Tetragonal LaPt2As2 from first principles

LaPt2As2 was built from BaPt2As2 (I4/mmm) by replacing Ba by La.

We optimised the atoms and lattice with plane-wave r2SCAN in our DFT code, keeping the symmetry. For comparison we relaxed it with PBEsol (our DFT code).

Computing times, on virtual CPUs of a shared AMD EPYC server
Method | k-points | One run
r2SCAN (our DFT code) | 12×12×12 | 49 s on 1 CPU
PBEsol (our DFT code) | 12×12×12 | 54 s on 1 CPU
SCAN+rVV10 (VASP) | 12×12×12 | not given
revTPSS (VASP) | 12×12×12 | not given
HSE06 (our DFT code) | 10×10×10 | 34 s on 12 CPUs
HISS (our DFT code) | 10×10×10 | 37 s on 12 CPUs
One run is the wall time to compute the 5-atom cell from scratch, at fixed geometry with those k-points, plus any analysis of its bands, orbitals and charges, which differs between methods.

The plasma energy is the unscreened one, from the bands' slopes on the Fermi surface, which was sampled on a fine grid of its own, and not on the k-mesh. It is not the plasmon's energy, which is shifted by transitions between bands. Among metals that have been measured, Drude fits to optical data mostly come within 10% of such values for simple and noble metals. They are up to about 40% lower for transition metals and their compounds, and lower still for strongly correlated ones. The mean over directions is a root mean square, and can be far from the value in any one direction: here the values in the basal plane and along c differ by a factor of up to 1.5. Spin-orbit coupling can matter with Pt: in tests on metals with 5d elements, it lowered the plasma energy by 5% typically and 17% at most. The resistivity is only the part that phonons cause in a perfect, ordered crystal, by the Boltzmann equation with harmonic phonons and no thermal expansion. In tests, half of 74 compounds measured 1.1 to 2 times r2SCAN's value, or 1.2 to 2.1 times PBEsol's, in part from their defects. A quarter measured more, carbides often several times as much, and a few about a third less than was computed. Spin-orbit coupling is left out, and can matter with Pt: in tests with Ta, W, Re, Ir and Pt, leaving it out put the resistivity 4 to 36% low. The mean over directions is the inverse of the mean conductivity, and is near a polycrystal's value.

The crystal is tetragonal (I4/mmm). Its primitive cell in extended XYZ format, in Å:
5
Lattice="-2.2976 2.2976 4.7916 2.2976 -2.2976 4.7916 2.2976 2.2976 -4.7916" pbc="T T T"
As 0 2.298 2.396
As 2.298 0 2.396
La 0 0 0
Pt 0 0 3.427
Pt 0 0 6.156

Formation energy (eV/atom): r2SCAN gives −0.985, PBEsol gives −0.905
Volume per atom (Å³): r2SCAN gives 20.24, PBEsol gives 19.73
Resistivity from phonons at 300 K (mean over directions), in μΩ cm: r2SCAN gives 29.1, PBEsol gives 27.6
Drude plasma energy (mean over directions), in eV: r2SCAN gives 5.48, PBEsol gives 5.28

It has no band gap in r2SCAN. It has none in HSE06 or HISS either.

At 0 K, r2SCAN finds no imaginary vibration in a supercell of 320 atoms, though the machine-learned potential PET-OMAD-S finds almost no stiffness against one strain.